Relaxed structures: NbV3O10

Hydrostatic pressure was applied to NbV3O10. The atoms and the lattice relaxed at each pressure.

NbV3O10 (P1), relaxed in PBEsol (VASP):
14
Lattice="0.0582 3.6262 -4.03 0.0538 -3.626 -4.0301 -5.9826 1.8095 0.0007" pbc="T T T"
O -1.634 -0.028 -6.159
O -4.174 1.781 -6.1
Nb -1.703 -0.012 -4.416
V -1.702 3.631 -4.369
O -2.161 1.86 -4.058
O -2.174 -1.868 -4.007
O -3.772 -0.001 -3.987
O -5.835 1.811 -3.964
O -3.781 3.625 -4.034
V -4.2 -1.835 -3.668
V -4.127 1.835 -3.603
O -1.777 0.02 -1.959
O -4.111 1.847 -2.002
O 0.001 0.001 -0.059

NbV3O10 (P1), relaxed in HSE06 (VASP):
14
Lattice="0.0348 3.6148 -4.4168 0.0334 -3.6155 -4.4177 -5.8324 1.8064 -0.0295" pbc="T T T"
O -4.119 1.797 -6.839
O -1.62 0.004 -6.674
Nb -1.681 -0.005 -4.966
V -1.697 3.618 -4.822
O -2.127 -1.847 -4.448
O -3.694 -0.001 -4.38
O -5.704 1.811 -4.419
O -2.114 1.842 -4.438
O -3.689 3.614 -4.381
V -4.102 -1.822 -3.984
V -4.039 1.822 -3.919
O -4.082 1.817 -2.353
O -1.721 -0.005 -1.976
O -5.825 1.803 -0.061

NbV3O10 (P1), at 1.5 GPa, relaxed in r2SCAN (VASP):
14
Lattice="0.0569 3.623 -4.0082 0.0513 -3.6218 -4.0075 -5.9802 1.8066 -0.0024" pbc="T T T"
O -1.624 -0.045 -6.133
O -4.187 1.781 -6.058
Nb -1.698 -0.016 -4.394
V -1.703 3.63 -4.348
O -2.163 1.859 -4.051
O -2.173 -1.867 -3.967
O -3.777 -0.002 -3.971
O -3.785 3.623 -4.017
O -5.836 1.809 -3.931
V -4.206 -1.832 -3.647
V -4.126 1.833 -3.586
O -1.787 0.035 -1.957
O -4.094 1.845 -1.986
O -5.978 1.808 -0.077

NbV3O10 (P1), at 1.5 GPa, relaxed in PBEsol (VASP):
14
Lattice="0.0588 3.6194 -3.9676 0.053 -3.6183 -3.967 -5.9809 1.8046 0.0003" pbc="T T T"
O -1.625 -0.054 -6.08
O -4.184 1.78 -5.979
Nb -1.703 -0.017 -4.334
V -1.698 3.627 -4.296
O -2.162 1.857 -4.021
O -3.783 3.621 -3.975
O -2.172 -1.866 -3.918
O -3.775 -0.004 -3.929
O -5.838 1.807 -3.887
V -4.202 -1.831 -3.612
V -4.126 1.833 -3.56
O -1.784 0.043 -1.951
O -4.09 1.842 -1.958
O -5.978 1.806 -0.073

NbV3O10 (P1), at 1.5 GPa, relaxed in HSE06 (VASP):
14
Lattice="0.0447 3.6086 -4.1826 0.0429 -3.6088 -4.183 -5.8807 1.8028 -0.0162" pbc="T T T"
O -1.614 -0.004 -6.367
O -4.137 1.779 -6.408
Nb -1.682 -0.008 -4.654
V -1.697 3.613 -4.56
O -2.141 -1.85 -4.191
O -2.126 1.845 -4.199
O -3.721 3.605 -4.172
O -3.717 0.002 -4.143
O -5.743 1.803 -4.14
V -4.137 -1.823 -3.791
V -4.064 1.823 -3.711
O -4.075 1.831 -2.141
O -1.746 0.002 -1.957
O -5.877 1.803 -0.072

NbV3O10 (P1), at 3 GPa, relaxed in r2SCAN (VASP):
14
Lattice="0.0573 3.6158 -3.9592 0.049 -3.6132 -3.957 -5.9753 1.8004 -0.004" pbc="T T T"
O -1.608 -0.082 -6.071
O -4.206 1.785 -5.963
Nb -1.696 -0.022 -4.33
V -1.7 3.625 -4.291
O -2.165 1.853 -4.037
O -3.786 3.618 -3.966
O -2.171 -1.865 -3.882
O -3.779 -0.005 -3.93
O -5.836 1.805 -3.859
V -4.208 -1.826 -3.603
V -4.123 1.83 -3.553
O -1.799 0.067 -1.951
O -4.064 1.836 -1.952
O -5.971 1.803 -0.1

NbV3O10 (P1), at 3 GPa, relaxed in PBEsol (VASP):
14
Lattice="0.059 3.6116 -3.9219 0.0508 -3.6091 -3.9198 -5.9741 1.7984 -0.0013" pbc="T T T"
O -1.607 -0.096 -6.022
O -4.205 1.786 -5.89
Nb -1.7 -0.024 -4.274
V -1.694 3.622 -4.243
O -2.164 1.851 -4.015
O -3.775 -0.006 -3.894
O -3.782 3.616 -3.926
O -2.169 -1.863 -3.831
O -5.836 1.802 -3.818
V -4.202 -1.825 -3.57
V -4.121 1.829 -3.529
O -1.797 0.08 -1.944
O -4.058 1.83 -1.927
O -5.968 1.802 -0.097

NbV3O10 (P1), at 3 GPa, relaxed in HSE06 (VASP):
14
Lattice="0.048 3.6029 -4.0716 0.0452 -3.6024 -4.0713 -5.8979 1.7989 -0.0125" pbc="T T T"
O -1.61 -0.022 -6.217
O -4.148 1.77 -6.201
Nb -1.684 -0.011 -4.501
V -1.694 3.609 -4.434
O -2.147 -1.851 -4.058
O -2.132 1.846 -4.101
O -3.735 3.6 -4.075
O -3.728 0.001 -4.031
O -5.759 1.799 -4.01
V -4.151 -1.822 -3.698
V -4.074 1.822 -3.623
O -4.064 1.835 -2.051
O -1.756 0.017 -1.948
O -5.895 1.801 -0.081

NbV3O10 (P1), at 6 GPa, relaxed in r2SCAN (VASP):
14
Lattice="0.0636 3.5981 -3.8672 0.0288 -3.5858 -3.8564 -5.9584 1.7673 -0.0166" pbc="T T T"
O -1.529 -0.233 -5.945
O -4.305 1.846 -5.795
Nb -1.689 -0.054 -4.21
V -1.691 3.602 -4.183
O -2.173 1.827 -4.077
O -3.783 -0.015 -3.901
O -3.773 3.6 -3.832
O -2.173 -1.864 -3.664
O -5.839 1.785 -3.68
V -4.231 -1.803 -3.526
V -4.114 1.815 -3.498
O -1.852 0.165 -1.926
O -3.969 1.772 -1.903
O -5.945 1.777 -0.197

NbV3O10 (P1), at 6 GPa, relaxed in PBEsol (VASP):
14
Lattice="0.066 3.5913 -3.833 0.0257 -3.5788 -3.8222 -5.9499 1.7594 -0.0169" pbc="T T T"
O -1.522 -0.259 -5.9
O -4.31 1.85 -5.732
Nb -1.694 -0.059 -4.161
O -2.17 1.82 -4.07
V -1.683 3.592 -4.138
O -3.777 -0.018 -3.875
O -3.766 3.593 -3.793
O -2.172 -1.864 -3.608
O -5.834 1.773 -3.637
V -4.225 -1.799 -3.499
V -4.11 1.812 -3.478
O -1.854 0.183 -1.918
O -3.953 1.759 -1.881
O -5.934 1.773 -0.203

NbV3O10 (P1), at 6 GPa, relaxed in HSE06 (VASP):
14
Lattice="0.052 3.5902 -3.9517 0.0431 -3.5868 -3.9486 -5.8982 1.7868 -0.0121" pbc="T T T"
O -1.582 -0.091 -6.06
O -4.18 1.773 -5.97
Nb -1.681 -0.024 -4.339
V -1.686 3.601 -4.296
O -2.137 1.838 -4.043
O -3.74 3.592 -3.957
O -2.145 -1.85 -3.871
O -3.734 -0.004 -3.923
O -5.766 1.791 -3.846
V -4.16 -1.814 -3.589
V -4.072 1.817 -3.537
O -4.013 1.823 -1.964
O -1.778 0.073 -1.935
O -5.892 1.792 -0.118
